Relaxed structures: Cu2ZnO4

In Cu2ZnO4, a fraction x of the Zn atoms was replaced by Cd. Every composition used one cell of 14 atoms with 2 of these sites, and the atoms and the lattice relaxed.

Cu2ZnO4 (Fd-3m), spin-polarized, relaxed in PBEsol (VASP):
{"group": "Fd-3m", "origin": 2, "cell": {"a": 8.284}, "sites": [["Cu", "16c", 0, 0, 0], ["O", "32e", 0.0111, 0.0111, 0.2389], ["Zn", "8b", 0.125, 0.125, 0.625]]}

Cu4ZnCdO8 (F-43m), spin-polarized, relaxed in PBEsol (VASP):
{"group": "F-43m", "cell": {"a": 8.441}, "sites": [["Cd", "4a", 0, 0, 0], ["Cu", "16e", 0.1244, 0.1244, 0.3756], ["O", "16e", 0.1136, 0.1136, 0.6136], ["O", "16e", 0.1438, 0.1438, 0.1438], ["Zn", "4d", 0.25, 0.25, 0.75]]}

Cu2CdO4 (Fd-3m), relaxed in r2SCAN (VASP):
{"group": "Fd-3m", "origin": 2, "cell": {"a": 8.609}, "sites": [["Cd", "8b", 0.125, 0.125, 0.625], ["Cu", "16c", 0, 0, 0], ["O", "32e", 0.0198, 0.0198, 0.2302]]}

Cu2CdO4 (Fd-3m), relaxed in PBEsol (VASP):
{"group": "Fd-3m", "origin": 2, "cell": {"a": 8.586}, "sites": [["Cd", "8b", 0.125, 0.125, 0.625], ["Cu", "16c", 0, 0, 0], ["O", "32e", 0.0198, 0.0198, 0.2302]]}
